Relaxed structures: PtCu3

In PtCu3, one Pt atom in 8 was replaced by Mn, Ga or Sn. All runs used one cell of 32 atoms, in which the atoms and the lattice relaxed.

Mn substituting for Pt in PtCu3 (Pm-3m), 1 in 8, spin-polarized, relaxed in r2SCAN:
{"group": "Pm-3m", "cell": {"a": 7.364}, "sites": [["Cu", "12i", 0, 0.2492, 0.2492], ["Cu", "12j", 0.2502, 0.2502, 0.5], ["Mn", "1a", 0, 0, 0], ["Pt", "1b", 0.5, 0.5, 0.5], ["Pt", "3c", 0, 0.5, 0.5], ["Pt", "3d", 0, 0, 0.5]]}

Mn substituting for Pt in PtCu3 (Pm-3m), 1 in 8, spin-polarized, relaxed in PBEsol:
{"group": "Pm-3m", "cell": {"a": 7.326}, "sites": [["Cu", "12i", 0, 0.2484, 0.2484], ["Cu", "12j", 0.25, 0.25, 0.5], ["Mn", "1a", 0, 0, 0], ["Pt", "1b", 0.5, 0.5, 0.5], ["Pt", "3c", 0, 0.5, 0.5], ["Pt", "3d", 0, 0, 0.5]]}

Ga substituting for Pt in PtCu3 (Pm-3m), 1 in 8, relaxed in r2SCAN:
{"group": "Pm-3m", "cell": {"a": 7.358}, "sites": [["Cu", "12i", 0, 0.2486, 0.2486], ["Cu", "12j", 0.2503, 0.2503, 0.5], ["Ga", "1a", 0, 0, 0], ["Pt", "1b", 0.5, 0.5, 0.5], ["Pt", "3c", 0, 0.5, 0.5], ["Pt", "3d", 0, 0, 0.5]]}

Ga substituting for Pt in PtCu3 (Pm-3m), 1 in 8, relaxed in PBEsol:
{"group": "Pm-3m", "cell": {"a": 7.325}, "sites": [["Cu", "12i", 0, 0.2487, 0.2487], ["Cu", "12j", 0.2503, 0.2503, 0.5], ["Ga", "1a", 0, 0, 0], ["Pt", "1b", 0.5, 0.5, 0.5], ["Pt", "3c", 0, 0.5, 0.5], ["Pt", "3d", 0, 0, 0.5]]}

Sn substituting for Pt in PtCu3 (Pm-3m), 1 in 8, relaxed in r2SCAN:
{"group": "Pm-3m", "cell": {"a": 7.397}, "sites": [["Cu", "12i", 0, 0.254, 0.254], ["Cu", "12j", 0.2512, 0.2512, 0.5], ["Pt", "1b", 0.5, 0.5, 0.5], ["Pt", "3c", 0, 0.5, 0.5], ["Pt", "3d", 0, 0, 0.5], ["Sn", "1a", 0, 0, 0]]}

Sn substituting for Pt in PtCu3 (Pm-3m), 1 in 8, relaxed in PBEsol:
{"group": "Pm-3m", "cell": {"a": 7.363}, "sites": [["Cu", "12i", 0, 0.2539, 0.2539], ["Cu", "12j", 0.2511, 0.2511, 0.5], ["Pt", "1b", 0.5, 0.5, 0.5], ["Pt", "3c", 0, 0.5, 0.5], ["Pt", "3d", 0, 0, 0.5], ["Sn", "1a", 0, 0, 0]]}
